Relaxed structures: InP

In InP, every In atom was replaced by B, Al or Ga. Each began in the structure of InP, and the atoms and the lattice relaxed within its symmetry.

BP (P63mc), relaxed in PBE (VASP):
{"group": "P6_3mc", "cell": {"a": 3.198, "c": 5.303}, "sites": [["B", "2b", "1/3", "2/3", 0.0004], ["P", "2b", "1/3", "2/3", 0.3746]]}

AlP (P63mc), relaxed in PBE (VASP):
{"group": "P6_3mc", "cell": {"a": 3.886, "c": 6.38}, "sites": [["Al", "2b", "1/3", "2/3", 0.0001], ["P", "2b", "1/3", "2/3", 0.3749]]}

AlP (P63mc), relaxed in r2SCAN+D3(BJ) (GPAW):
{"group": "P6_3mc", "cell": {"a": 3.853, "c": 6.331}, "sites": [["Al", "2b", "1/3", "2/3", 0.0002], ["P", "2b", "1/3", "2/3", 0.3748]]}

GaP (P63mc), relaxed in PBEsol (GPAW):
{"group": "P6_3mc", "cell": {"a": 3.866, "c": 6.37}, "sites": [["Ga", "2b", "1/3", "2/3", 0.0005], ["P", "2b", "1/3", "2/3", 0.3745]]}

GaP (P63mc), relaxed in r2SCAN+D3(BJ) (GPAW):
{"group": "P6_3mc", "cell": {"a": 3.846, "c": 6.341}, "sites": [["Ga", "2b", "1/3", "2/3", 0.0006], ["P", "2b", "1/3", "2/3", 0.3744]]}

GaP (P63mc), held on the lattice of InP, relaxed in PBE (VASP):
{"group": "P6_3mc", "cell": {"a": 4.206, "c": 6.902}, "sites": [["Ga", "2b", "1/3", "2/3", 0.9997], ["P", "2b", "1/3", "2/3", 0.3753]]}

GaP (P63mc), held on the lattice of InP, relaxed in r2SCAN+D3(BJ) (GPAW):
{"group": "P6_3mc", "cell": {"a": 4.144, "c": 6.807}, "sites": [["Ga", "2b", "1/3", "2/3", 0.9999], ["P", "2b", "1/3", "2/3", 0.3751]]}
